Computed properties of BaSrZn2Ge2 (P-3m1)

BaSrZn2Ge2 was built from BaCaZn2Ge2 (P-3m1) by replacing Ca by Sr.

Our DFT code relaxed the cell in r2SCAN, with our DFT code's soft PAW datasets, plane waves to 500 eV, Gaussian smearing of 0.1 eV. A copy was also relaxed with PBEsol (our DFT code).

Computing times, on virtual CPUs of a shared AMD EPYC server
Method | k-points | One run
r2SCAN (our DFT code) | 11×11×5 | 53 s on 1 CPU
PBEsol (our DFT code) | 11×11×5 | 44 s on 1 CPU
rSCAN (VASP) | 11×11×5 | not given
HSE06 (our DFT code) | 9×9×4 | 42 s on 6 CPUs
One run is the wall time to compute the 6-atom cell from scratch, at fixed geometry with those k-points, plus any analysis of its bands, orbitals and charges, which differs between methods.

The plasma energy is the unscreened one, from the bands' slopes on the Fermi surface, which was sampled on a fine grid of its own, and not on the k-mesh. It is not the plasmon's energy, which is shifted by transitions between bands. Among metals that have been measured, Drude fits to optical data mostly come within 10% of such values for simple and noble metals. They are up to about 40% lower for transition metals and their compounds, and lower still for strongly correlated ones. The mean over directions is a root mean square, and can be far from the value in any one direction: here the values in the basal plane and along c differ by a factor of up to 2.2. The product ρλ of resistivity and mean free path follows from the Fermi surface alone, which was sampled on a fine grid of its own, and not on the k-mesh. It assumes one mean free path λ for all electrons, and gives neither ρ nor λ by itself. The smaller it is, the less resistivity a thin film's or wire's surfaces add. As a guide to real films it is rough: among metals that have been measured, fits to resistivity against thickness match it for some, and are larger for most, at times tenfold. The mean over directions is a harmonic one, and can be far from the value in any one direction: here the values in the basal plane and along c differ by a factor of up to 2.9.

Property | Method and value
Formation energy (eV/atom) | r2SCAN gives −0.612, PBEsol gives −0.532
Volume per atom (Å³) | r2SCAN gives 25.99, PBEsol gives 25.16
Drude plasma energy (mean over directions), in eV | r2SCAN gives 1.74, PBEsol gives 2.10
Resistivity times mean free path, ρλ (mean over directions), in 10⁻¹⁶ Ω m² | r2SCAN gives 75.9, PBEsol gives 51.8

It has no band gap in r2SCAN. It has none in HSE06 either.

At 0 K, r2SCAN finds no imaginary vibration in a supercell of 192 atoms.

Trigonal, P-3m1 (No. 164), with a = 4.379 Å, c = 9.392 Å
Sr 1b (0, 0, 1/2)
Zn 2d (1/3, 2/3, 0.264)
Ge 2d (2/3, 1/3, 0.261)
Ba 1a (0, 0, 0)